Relaxed structures: Ta2Co

In Ta2Co, one Co atom in 8 was replaced by Mg, Cr or Mo. All runs used one cell of 24 atoms, in which the atoms and the lattice relaxed.

Ta2Co (I4/mcm), relaxed in HSE12:
{"group": "I4/mcm", "cell": {"a": 6.03, "c": 5.021}, "sites": [["Co", "4a", 0, 0, 0.25], ["Ta", "8h", 0.1624, 0.3376, 0]]}

Mg substituting for Co in Ta2Co (I4/mcm), 1 in 8, relaxed in r2SCAN:
{"group": "I422", "cell": {"a": 8.686, "c": 9.966}, "sites": [["Co", "2a", 0, 0, 0], ["Co", "4c", 0, 0.5, 0], ["Co", "4d", 0, 0.5, 0.25], ["Co", "4e", 0, 0, 0.2432], ["Mg", "2b", 0, 0, 0.5], ["Ta", "16k", 0.0869, 0.2615, 0.3702], ["Ta", "16k", 0.0923, 0.2478, 0.8766]]}

Mg substituting for Co in Ta2Co (I4/mcm), 1 in 8, relaxed in PBEsol:
{"group": "I422", "cell": {"a": 8.648, "c": 9.885}, "sites": [["Co", "2a", 0, 0, 0], ["Co", "4c", 0, 0.5, 0], ["Co", "4d", 0, 0.5, 0.25], ["Co", "4e", 0, 0, 0.2434], ["Mg", "2b", 0, 0, 0.5], ["Ta", "16k", 0.0874, 0.2602, 0.3697], ["Ta", "16k", 0.0926, 0.2487, 0.8769]]}

Mg substituting for Co in Ta2Co (I4/mcm), 1 in 8, relaxed in r2SCAN+rVV10:
{"group": "I422", "cell": {"a": 8.66, "c": 9.936}, "sites": [["Co", "2a", 0, 0, 0], ["Co", "4c", 0, 0.5, 0], ["Co", "4d", 0, 0.5, 0.25], ["Co", "4e", 0, 0, 0.2433], ["Mg", "2b", 0, 0, 0.5], ["Ta", "16k", 0.087, 0.261, 0.3702], ["Ta", "16k", 0.0923, 0.2481, 0.8767]]}

Mg substituting for Co in Ta2Co (I4/mcm), 1 in 8, relaxed in HSE06:
{"group": "I422", "cell": {"a": 8.665, "c": 10.009}, "sites": [["Co", "2a", 0, 0, 0], ["Co", "4c", 0, 0.5, 0], ["Co", "4d", 0, 0.5, 0.25], ["Co", "4e", 0, 0, 0.2432], ["Mg", "2b", 0, 0, 0.5], ["Ta", "16k", 0.0859, 0.2651, 0.371], ["Ta", "16k", 0.092, 0.2451, 0.8758]]}

Cr substituting for Co in Ta2Co (I4/mcm), 1 in 8, relaxed in r2SCAN:
{"group": "I422", "cell": {"a": 8.602, "c": 10.011}, "sites": [["Co", "2a", 0, 0, 0], ["Co", "4c", 0, 0.5, 0], ["Co", "4d", 0, 0.5, 0.25], ["Co", "4e", 0, 0, 0.2461], ["Cr", "2b", 0, 0, 0.5], ["Ta", "16k", 0.0864, 0.252, 0.3736], ["Ta", "16k", 0.0893, 0.2492, 0.876]]}

Cr substituting for Co in Ta2Co (I4/mcm), 1 in 8, relaxed in PBEsol:
{"group": "I422", "cell": {"a": 8.579, "c": 9.9}, "sites": [["Co", "2a", 0, 0, 0], ["Co", "4c", 0, 0.5, 0], ["Co", "4d", 0, 0.5, 0.25], ["Co", "4e", 0, 0, 0.2478], ["Cr", "2b", 0, 0, 0.5], ["Ta", "16k", 0.0876, 0.2521, 0.3738], ["Ta", "16k", 0.0894, 0.2493, 0.8757]]}

Cr substituting for Co in Ta2Co (I4/mcm), 1 in 8, relaxed in r2SCAN+rVV10:
{"group": "I422", "cell": {"a": 8.579, "c": 9.975}, "sites": [["Co", "2a", 0, 0, 0], ["Co", "4c", 0, 0.5, 0], ["Co", "4d", 0, 0.5, 0.25], ["Co", "4e", 0, 0, 0.2464], ["Cr", "2b", 0, 0, 0.5], ["Ta", "16k", 0.0867, 0.252, 0.3737], ["Ta", "16k", 0.0894, 0.2493, 0.8759]]}

Cr substituting for Co in Ta2Co (I4/mcm), 1 in 8, relaxed in HSE06:
{"group": "I422", "cell": {"a": 8.532, "c": 10.147}, "sites": [["Co", "2a", 0, 0, 0], ["Co", "4c", 0, 0.5, 0], ["Co", "4d", 0, 0.5, 0.25], ["Co", "4e", 0, 0, 0.2411], ["Cr", "2b", 0, 0, 0.5], ["Ta", "16k", 0.0837, 0.2506, 0.3734], ["Ta", "16k", 0.0895, 0.2492, 0.8762]]}

Mo substituting for Co in Ta2Co (I4/mcm), 1 in 8, relaxed in r2SCAN:
{"group": "I422", "cell": {"a": 8.661, "c": 10.021}, "sites": [["Co", "2a", 0, 0, 0], ["Co", "4c", 0, 0.5, 0], ["Co", "4d", 0, 0.5, 0.25], ["Co", "4e", 0, 0, 0.2458], ["Mo", "2b", 0, 0, 0.5], ["Ta", "16k", 0.0882, 0.259, 0.3717], ["Ta", "16k", 0.0891, 0.2472, 0.8756]]}

Mo substituting for Co in Ta2Co (I4/mcm), 1 in 8, relaxed in PBEsol:
{"group": "I422", "cell": {"a": 8.634, "c": 9.92}, "sites": [["Co", "2a", 0, 0, 0], ["Co", "4c", 0, 0.5, 0], ["Co", "4d", 0, 0.5, 0.25], ["Co", "4e", 0, 0, 0.2469], ["Mo", "2b", 0, 0, 0.5], ["Ta", "16k", 0.089, 0.2476, 0.8752], ["Ta", "16k", 0.0895, 0.2587, 0.3719]]}

Mo substituting for Co in Ta2Co (I4/mcm), 1 in 8, relaxed in r2SCAN+rVV10:
{"group": "I422", "cell": {"a": 8.637, "c": 9.987}, "sites": [["Co", "2a", 0, 0, 0], ["Co", "4c", 0, 0.5, 0], ["Co", "4d", 0, 0.5, 0.25], ["Co", "4e", 0, 0, 0.246], ["Mo", "2b", 0, 0, 0.5], ["Ta", "16k", 0.0885, 0.2589, 0.3718], ["Ta", "16k", 0.0891, 0.2474, 0.8755]]}

Mo substituting for Co in Ta2Co (I4/mcm), 1 in 8, relaxed in HSE06:
{"group": "I422", "cell": {"a": 8.59, "c": 10.152}, "sites": [["Co", "2a", 0, 0, 0], ["Co", "4c", 0, 0.5, 0], ["Co", "4d", 0, 0.5, 0.25], ["Co", "4e", 0, 0, 0.2409], ["Mo", "2b", 0, 0, 0.5], ["Ta", "16k", 0.0855, 0.2579, 0.3715], ["Ta", "16k", 0.0894, 0.2468, 0.8758]]}
